Relaxed structures: MnFeNi4Ga2

Superlattices of MnFeNi4Ga2 and MnFeNi4Si2 were built with (001) interfaces. Each has n planes of Ga and then n of Si, and n was varied. Each stands free: its atoms and lattice relaxed, so the two kinds of layer share one in-plane lattice. The two pure crystals are given unstrained, in the same structure.

MnFeNi4Ga2 (P4/mmm), spin-polarized, relaxed in PBEsol:
{"group": "P4/mmm", "cell": {"a": 3.682, "c": 6.753}, "sites": [["Fe", "1d", 0.5, 0.5, 0.5], ["Ga", "1b", 0, 0, 0.5], ["Ga", "1c", 0.5, 0.5, 0], ["Mn", "1a", 0, 0, 0], ["Ni", "4i", 0, 0.5, 0.2508]]}

MnFeNi4GaSi (P4mm), 2 + 2 superlattice, spin-polarized, relaxed in r2SCAN (doubtful: it relaxed to a cell whose proportions differ from the given one's by over 8%):
{"group": "P4mm", "cell": {"a": 3.821, "c": 12.626}, "sites": [["Fe", "1b", 0.5, 0.5, 0.2539], ["Fe", "1b", 0.5, 0.5, 0.7465], ["Ga", "1a", 0, 0, 0.7457], ["Ga", "1b", 0.5, 0.5, 0.0042], ["Mn", "1a", 0, 0, 0.0036], ["Mn", "1a", 0, 0, 0.4961], ["Ni", "2c", 0, 0.5, 0.1376], ["Ni", "2c", 0, 0.5, 0.3714], ["Ni", "2c", 0, 0.5, 0.6193], ["Ni", "2c", 0, 0.5, 0.8717], ["Si", "1a", 0, 0, 0.2547], ["Si", "1b", 0.5, 0.5, 0.4954]]}

MnFeNi4GaSi (P4/mmm), 3 + 3 superlattice, spin-polarized, relaxed in PBEsol:
{"group": "P4/mmm", "cell": {"a": 3.654, "c": 20.057}, "sites": [["Fe", "1d", 0.5, 0.5, 0.5], ["Fe", "2h", 0.5, 0.5, 0.1633], ["Ga", "1b", 0, 0, 0.5], ["Ga", "2h", 0.5, 0.5, 0.3298], ["Mn", "1a", 0, 0, 0], ["Mn", "2g", 0, 0, 0.3301], ["Ni", "4i", 0, 0.5, 0.0823], ["Ni", "4i", 0, 0.5, 0.2438], ["Ni", "4i", 0, 0.5, 0.4151], ["Si", "1c", 0.5, 0.5, 0], ["Si", "2g", 0, 0, 0.1631]]}

MnFeNi4GaSi (P4/mmm), 3 + 3 superlattice, spin-polarized, relaxed in r2SCAN (doubtful: it relaxed to a cell whose proportions differ from the given one's by over 8%):
{"group": "P4/mmm", "cell": {"a": 3.861, "c": 18.552}, "sites": [["Fe", "1d", 0.5, 0.5, 0.5], ["Fe", "2h", 0.5, 0.5, 0.1615], ["Ga", "1b", 0, 0, 0.5], ["Ga", "2h", 0.5, 0.5, 0.3275], ["Mn", "1a", 0, 0, 0], ["Mn", "2g", 0, 0, 0.3282], ["Ni", "4i", 0, 0.5, 0.0836], ["Ni", "4i", 0, 0.5, 0.2384], ["Ni", "4i", 0, 0.5, 0.4165], ["Si", "1c", 0.5, 0.5, 0], ["Si", "2g", 0, 0, 0.1615]]}

MnFeNi4Si2 (P4/mmm), spin-polarized, relaxed in r2SCAN (doubtful):
{"group": "P4/mmm", "cell": {"a": 3.649, "c": 6.707}, "sites": [["Fe", "1d", 0.5, 0.5, 0.5], ["Mn", "1a", 0, 0, 0], ["Ni", "4i", 0, 0.5, 0.2499], ["Si", "1b", 0, 0, 0.5], ["Si", "1c", 0.5, 0.5, 0]]}
